Crystal record: Hf2AgAs4 (P-4m2)

This crystal was built from Hf2CuAs4 (P-4m2) by replacing Cu by Ag.

Method
The geometry is from r2SCAN (VASP, 500 eV cutoff) under symmetry constraints. Values from PBEsol (VASP) and the machine-learned potential PET-MAD-S 1.6 follow a separate relaxation.

Computing times, on virtual CPUs of a shared Intel Xeon server
Method | k-points | One run
r2SCAN (VASP) | 10×10×4 | 4 min on 4 CPUs
PBEsol (VASP) | 10×10×4 | 2.1 min on 1 CPU
MVS (VASP) | 10×10×4 | 4.1 min on 2 CPUs
HSE06 (VASP) | 8×8×4 | 9.3 min on 16 CPUs
PET-MAD-S 1.6 | n/a | under 1 s on 1 CPU
One run is the wall time to compute the 7-atom cell from scratch, at fixed geometry with those k-points, plus any analysis of its bands, orbitals and charges, which differs between methods. HSE06 (VASP) takes its exact exchange from every second k-point along each axis.

The density of states is a broadened average over interpolated bands, and can be 20% or more from the value at the Fermi level itself.

Structure
The crystal is tetragonal (P-4m2). Its primitive cell in extended XYZ format, in Å:
7
Lattice="3.7112 0 0 0 3.7112 0 0 0 9.948" pbc="T T T"
Ag 0 0 0
As 1.856 1.856 4.974
As 0 0 4.974
As 0 1.856 8.061
As 1.856 0 1.888
Hf 0 1.856 2.863
Hf 1.856 0 7.085

Properties
Property | Method and value
Formation energy (eV/atom) | r2SCAN gives −0.646, PBEsol gives −0.600, PET-MAD-S 1.6 gives −0.634
Volume per atom (Å³) | r2SCAN gives 19.57, PBEsol gives 19.01, PET-MAD-S 1.6 gives 19.65
Bulk modulus (GPa) | PET-MAD-S 1.6 gives 97
Density of states at E_F (states/eV per atom) | r2SCAN gives 0.15, PBEsol gives 0.18

It has no band gap in r2SCAN, and the states at the Fermi level are mainly Hf d and As p. It has none in HSE06 either.

Stability
At 0 K, PET-MAD-S 1.6 finds no imaginary vibration in a supercell of 28 atoms.